Relaxed structures: Mg2ZnO3

A uniaxial stress strained Mg2ZnO3 along [1-100]. Positive strain is tensile. Indices refer to the conventional cell of the ordered crystal (P-3m1). On the cubic axes of the simpler crystal in which Mg and Zn aren't told apart, [1-100] is of the type <211>. The atoms and the rest of the lattice relaxed, so that the only stress is the imposed one.

Mg2ZnO3 (P-3m1), relaxed in LDA (CP2K):
{"group": "P-3m1", "cell": {"a": 2.981, "c": 7.271}, "sites": [["Mg", "2d", "1/3", "2/3", 0.3334], ["O", "1b", 0, 0, 0.5], ["O", "2d", "1/3", "2/3", 0.8294], ["Zn", "1a", 0, 0, 0]]}

Mg2ZnO3 (P-3m1), -0.8% uniaxial strain along [1-100], relaxed in r2SCAN (VASP):
{"group": "C2/m", "cell": {"a": 5.135, "b": 2.995, "c": 7.313, "beta": 90.15}, "sites": [["Mg", "4i", 0.1666, 0.5, 0.3346], ["O", "2c", 0, 0, 0.5], ["O", "4i", 0.1674, 0.5, 0.8272], ["Zn", "2a", 0, 0, 0]]}

Mg2ZnO3 (P-3m1), -0.8% uniaxial strain along [1-100], relaxed in PBE (VASP):
{"group": "C2/m", "cell": {"a": 5.203, "b": 3.036, "c": 7.405, "beta": 90.2}, "sites": [["Mg", "4i", 0.1666, 0.5, 0.3345], ["O", "2c", 0, 0, 0.5], ["O", "4i", 0.1676, 0.5, 0.8266], ["Zn", "2a", 0, 0, 0]]}

Mg2ZnO3 (P-3m1), -0.8% uniaxial strain along [1-100], relaxed in LDA (CP2K):
{"group": "C2/m", "cell": {"a": 5.122, "b": 2.988, "c": 7.282, "beta": 90.16}, "sites": [["Mg", "4i", 0.1664, 0.5, 0.3335], ["O", "2c", 0, 0, 0.5], ["O", "4i", 0.1677, 0.5, 0.8293], ["Zn", "2a", 0, 0, 0]]}

Mg2ZnO3 (P-3m1), +0.8% uniaxial strain along [1-100], relaxed in r2SCAN (VASP):
{"group": "C2/m", "cell": {"a": 5.218, "b": 2.982, "c": 7.292, "beta": 90.18}, "sites": [["Mg", "4i", 0.1667, 0.5, 0.6656], ["O", "2c", 0, 0, 0.5], ["O", "4i", 0.1659, 0.5, 0.1726], ["Zn", "2a", 0, 0, 0]]}

Mg2ZnO3 (P-3m1), +0.8% uniaxial strain along [1-100], relaxed in PBE (VASP):
{"group": "C2/m", "cell": {"a": 5.287, "b": 3.021, "c": 7.385, "beta": 90.24}, "sites": [["Mg", "4i", 0.1668, 0.5, 0.6656], ["O", "2c", 0, 0, 0.5], ["O", "4i", 0.1657, 0.5, 0.1731], ["Zn", "2a", 0, 0, 0]]}

Mg2ZnO3 (P-3m1), +0.8% uniaxial strain along [1-100], relaxed in LDA (CP2K):
{"group": "C2/m", "cell": {"a": 5.204, "b": 2.974, "c": 7.26, "beta": 90.18}, "sites": [["Mg", "4i", 0.1669, 0.5, 0.6667], ["O", "2c", 0, 0, 0.5], ["O", "4i", 0.1656, 0.5, 0.1704], ["Zn", "2a", 0, 0, 0]]}

Mg2ZnO3 (P-3m1), +1.6% uniaxial strain along [1-100], relaxed in r2SCAN (VASP):
{"group": "C2/m", "cell": {"a": 5.259, "b": 2.976, "c": 7.282, "beta": 90.4}, "sites": [["Mg", "4i", 0.1668, 0.5, 0.6657], ["O", "2c", 0, 0, 0.5], ["O", "4i", 0.1651, 0.5, 0.1725], ["Zn", "2a", 0, 0, 0]]}

Mg2ZnO3 (P-3m1), +1.6% uniaxial strain along [1-100], relaxed in PBE (VASP):
{"group": "C2/m", "cell": {"a": 5.329, "b": 3.014, "c": 7.376, "beta": 90.51}, "sites": [["Mg", "4i", 0.1668, 0.5, 0.6657], ["O", "2c", 0, 0, 0.5], ["O", "4i", 0.1646, 0.5, 0.1731], ["Zn", "2a", 0, 0, 0]]}

Mg2ZnO3 (P-3m1), +1.6% uniaxial strain along [1-100], relaxed in LDA (CP2K):
{"group": "C2/m", "cell": {"a": 5.246, "b": 2.968, "c": 7.25, "beta": 90.4}, "sites": [["Mg", "4i", 0.1671, 0.5, 0.6667], ["O", "2c", 0, 0, 0.5], ["O", "4i", 0.1646, 0.5, 0.1703], ["Zn", "2a", 0, 0, 0]]}

Mg2ZnO3 (P-3m1), +1.6% uniaxial strain along [1-100], other dimensions held, relaxed in r2SCAN (VASP):
{"group": "C2/m", "cell": {"a": 5.259, "b": 2.989, "c": 7.302, "beta": 90.0}, "sites": [["Mg", "4i", 0.1664, 0.5, 0.6657], ["O", "2c", 0, 0, 0.5], ["O", "4i", 0.1662, 0.5, 0.1724], ["Zn", "2a", 0, 0, 0]]}

Mg2ZnO3 (P-3m1), +1.6% uniaxial strain along [1-100], other dimensions held, relaxed in PBE (VASP):
{"group": "C2/m", "cell": {"a": 5.329, "b": 3.028, "c": 7.395, "beta": 90.0}, "sites": [["Mg", "4i", 0.1664, 0.5, 0.6657], ["O", "2c", 0, 0, 0.5], ["O", "4i", 0.1662, 0.5, 0.173], ["Zn", "2a", 0, 0, 0]]}

Mg2ZnO3 (P-3m1), +1.6% uniaxial strain along [1-100], other dimensions held, relaxed in LDA (CP2K):
{"group": "C2/m", "cell": {"a": 5.246, "b": 2.981, "c": 7.271, "beta": 90.0}, "sites": [["Mg", "4i", 0.1663, 0.5, 0.6668], ["O", "2c", 0, 0, 0.5], ["O", "4i", 0.1661, 0.5, 0.1702], ["Zn", "2a", 0, 0, 0]]}
